Relaxed structures: Mn3CoSi4

In Mn3CoSi4, one Co atom in 4 was replaced by Fe or Zn. All runs used one cell of 32 atoms, in which the atoms and the lattice relaxed.

Fe substituting for Co in Mn3CoSi4 (R3), 1 in 4, spin-polarized, relaxed in r2SCAN:
{"group": "R3", "cell": {"a": 12.799, "c": 7.795}, "sites": [["Co", "9b", 0.1662, 0.3334, 0.8526], ["Fe", "3a", 0, 0, 0.5152], ["Mn", "9b", 0.0492, 0.7058, 0.3329], ["Mn", "9b", 0.0493, 0.2049, 0.3325], ["Mn", "9b", 0.1279, 0.0101, 0.9991], ["Mn", "9b", 0.1578, 0.4516, 0.3335], ["Si", "3a", 0, 0, 0.2272], ["Si", "9b", 0.0005, 0.5001, 0.2297], ["Si", "9b", 0.0205, 0.3862, 0.7647], ["Si", "9b", 0.0221, 0.8861, 0.7631], ["Si", "9b", 0.0316, 0.8113, 0.0966], ["Si", "9b", 0.1869, 0.721, 0.0958]]}

Fe substituting for Co in Mn3CoSi4 (R3), 1 in 4, spin-polarized, relaxed in PBEsol:
{"group": "R3", "cell": {"a": 12.594, "c": 7.677}, "sites": [["Co", "9b", 0.0002, 0.4997, 0.5183], ["Fe", "3a", 0, 0, 0.5174], ["Mn", "9b", 0.0464, 0.705, 0.3333], ["Mn", "9b", 0.047, 0.2053, 0.3332], ["Mn", "9b", 0.1283, 0.0077, 0.0007], ["Mn", "9b", 0.1589, 0.4537, 0.3332], ["Si", "3a", 0, 0, 0.226], ["Si", "9b", 0.0212, 0.3844, 0.764], ["Si", "9b", 0.0215, 0.885, 0.764], ["Si", "9b", 0.0289, 0.8113, 0.0972], ["Si", "9b", 0.1669, 0.8331, 0.5592], ["Si", "9b", 0.1879, 0.7175, 0.0974]]}

Zn substituting for Co in Mn3CoSi4 (R3), 1 in 4, spin-polarized, relaxed in r2SCAN:
{"group": "R3", "cell": {"a": 12.801, "c": 7.829}, "sites": [["Co", "9b", 0.1664, 0.8308, 0.8495], ["Mn", "9b", 0.048, 0.2026, 0.331], ["Mn", "9b", 0.0518, 0.7075, 0.3286], ["Mn", "9b", 0.1315, 0.0122, 0.9999], ["Mn", "9b", 0.1632, 0.4557, 0.3341], ["Si", "3a", 0, 0, 0.2258], ["Si", "9b", 0.0057, 0.5017, 0.2262], ["Si", "9b", 0.0176, 0.3804, 0.7683], ["Si", "9b", 0.0234, 0.8794, 0.7756], ["Si", "9b", 0.0342, 0.813, 0.0956], ["Si", "9b", 0.1872, 0.7251, 0.0849], ["Zn", "3a", 0, 0, 0.5372]]}

Zn substituting for Co in Mn3CoSi4 (R3), 1 in 4, spin-polarized, relaxed in PBEsol:
{"group": "R3", "cell": {"a": 12.615, "c": 7.755}, "sites": [["Co", "9b", 0.0014, 0.4994, 0.484], ["Mn", "9b", 0.0077, 0.129, 0.9997], ["Mn", "9b", 0.0084, 0.6288, 0.0019], ["Mn", "9b", 0.0377, 0.2102, 0.3322], ["Mn", "9b", 0.1762, 0.4627, 0.3386], ["Si", "3a", 0, 0, 0.7783], ["Si", "9b", 0.0491, 0.3532, 0.5699], ["Si", "9b", 0.0565, 0.8523, 0.5755], ["Si", "9b", 0.1434, 0.1223, 0.2235], ["Si", "9b", 0.1444, 0.695, 0.5691], ["Si", "9b", 0.1672, 0.3359, 0.1102], ["Zn", "3a", 0, 0, 0.4636]]}
